Cubic Hf2MoFe from first principles

This crystal was derived from V2MoFe (Fm-3m) by replacing V by Hf.

Method
Structure relaxed by r2SCAN in our DFT code. Relaxed separately: the hybrid HSE06 (our DFT code), PBEsol (our DFT code) and the machine-learned potential MACE-MPA-0.

Computing times, on virtual CPUs of a shared AMD EPYC server
Method | k-points | One run
r2SCAN (our DFT code) | 11×11×11 | 32 s on 1 CPU
r2SCAN (VASP) | 11×11×11 | not given
PBEsol (our DFT code) | 11×11×11 | 23 s on 1 CPU
r2SCAN-L (VASP) | 11×11×11 | not given
r2SCAN (GPAW) | 11×11×11 | not given
HSE06 (our DFT code) | 9×9×9 | 36 s on 6 CPUs
HSEsol (our DFT code) | 9×9×9 | 31 s on 6 CPUs
RPA@PBEsol (VASP) | n/a | not given
MACE-MPA-0 | n/a | under 1 s on 1 CPU
PBEsol+DMFT (w2dynamics) | 16×16×16 | not given
One run is the wall time to compute the 4-atom cell from scratch, at fixed geometry with those k-points, plus any analysis of its bands, orbitals and charges, which differs between methods. The RPA's time for a cell covers about twenty starts of its program, on the primitive cell and several k-meshes, which count as one run. DMFT's k-points and times are for primitive cells, which can have fewer atoms, and one run covers its bands and all the iterations of its loop.

The properties listed below are for a state with no moment on Fe. HSE06 tends to make a metal's bands too wide and its moments too large, so a GGA is often nearer to measurement. The density of states is a broadened average over interpolated bands, and can be 20% or more from the value at the Fermi level itself.

Structure
Cubic, Fm-3m (No. 225), with a = 6.438 Å
Hf 8c (1/4, 1/4, 1/4)
Fe 4b (0, 0, 1/2)
Mo 4a (0, 0, 0)

Properties
Formation energy (eV/atom): r2SCAN gives 0.056, HSE06 gives 0.265, PBEsol gives −0.102, MACE-MPA-0 gives −0.123
Volume per atom (Å³): r2SCAN gives 16.67, HSE06 gives 16.77, PBEsol gives 16.29, MACE-MPA-0 gives 17.03
Bulk modulus (GPa): HSE06 gives 165, PBEsol gives 177, MACE-MPA-0 gives 173
Density of states at E_F (states/eV per atom): r2SCAN gives 1.25, HSE06 gives 1.04, PBEsol gives 1.17
Shear modulus (GPa): HSE06 gives 64, PBEsol gives 65, MACE-MPA-0 gives 82
Debye temperature from elasticity (K): HSE06 gives 295, PBEsol gives 296, MACE-MPA-0 gives 333
Highest phonon at Γ (cm⁻¹): r2SCAN gives 190, HSE06 gives 193, PBEsol gives 191, MACE-MPA-0 gives 198

It has no band gap in r2SCAN, and the states at the Fermi level are mainly Mo d and Fe d. It has none in HSE06 or HSEsol either. Dynamical mean-field theory (PBEsol+DMFT in w2dynamics; U = 6.6 eV and J = 0.82 eV on Fe d; U = 3.2 eV and J = 0.53 eV on Mo d) describes the paramagnet at 600 K. Such results depend on U and J. The paramagnet is a Fermi liquid. It has a mass enhancement of 1.3 and no large unscreened d moment.

Stability
At 0 K, r2SCAN finds no imaginary vibration at the zone centre. In r2SCAN it is unstable against its elements. The RPA's numerical error is about 5 meV per atom in a crystal with a clear gap and 15 in one without (40 in a magnetic metal), or at times three times that, so it doesn't resolve smaller differences. Its formation energies count from magnetic elements whose own energies can be 0.1 to 0.2 eV per atom off. In RPA@PBEsol (VASP), at the r2SCAN geometry and so with some strain energy, this crystal's formation energy from the elements is −0.081 eV/atom.